Crystal record: BiNbSe4 (P2/m)

The starting structure is that of SnSe2 (P-3m1), with Sn replaced by equal parts of Bi and Nb in one ordered arrangement.

Method
PBE+D3(BJ): plane-wave DFT (VASP), gave the structure

Computing times, on virtual CPUs of a shared server
Method | k-points | One run
PBE+D3(BJ) (VASP) | 7×10×5 | 3.1 min on 2 CPUs
One run is the wall time to compute the 6-atom cell from scratch, at fixed geometry with those k-points, plus any analysis of its bands, orbitals and charges, which differs between methods.

A machine-learned potential finds that this structure, once disturbed, distorts and gains at least 7 meV per atom. The density of states is a broadened average over interpolated bands, and can be 20% or more from the value at the Fermi level itself.

Properties
Property | PBE+D3(BJ)
Formation energy (eV/atom) | −0.486
Volume per atom (Å³) | 24.82
Density of states at E_F (states/eV per atom) | 0.20

It has no band gap in PBE+D3(BJ), and the states at the Fermi level are mainly Se p and Nb d.

Structure
data_BiNbSe4
_symmetry_space_group_name_H-M 'P2/m'
_symmetry_Int_Tables_number 10
_cell_length_a 5.759
_cell_length_b 3.722
_cell_length_c 6.952
_cell_angle_alpha 90
_cell_angle_beta 92.38
_cell_angle_gamma 90
loop_
_atom_site_label
_atom_site_fract_x
_atom_site_fract_y
_atom_site_fract_z
Se1 0.7325 0.5 0.1409
Se2 0.281 0 0.2982
Nb1 0 0 0
Bi1 0 0.5 0.5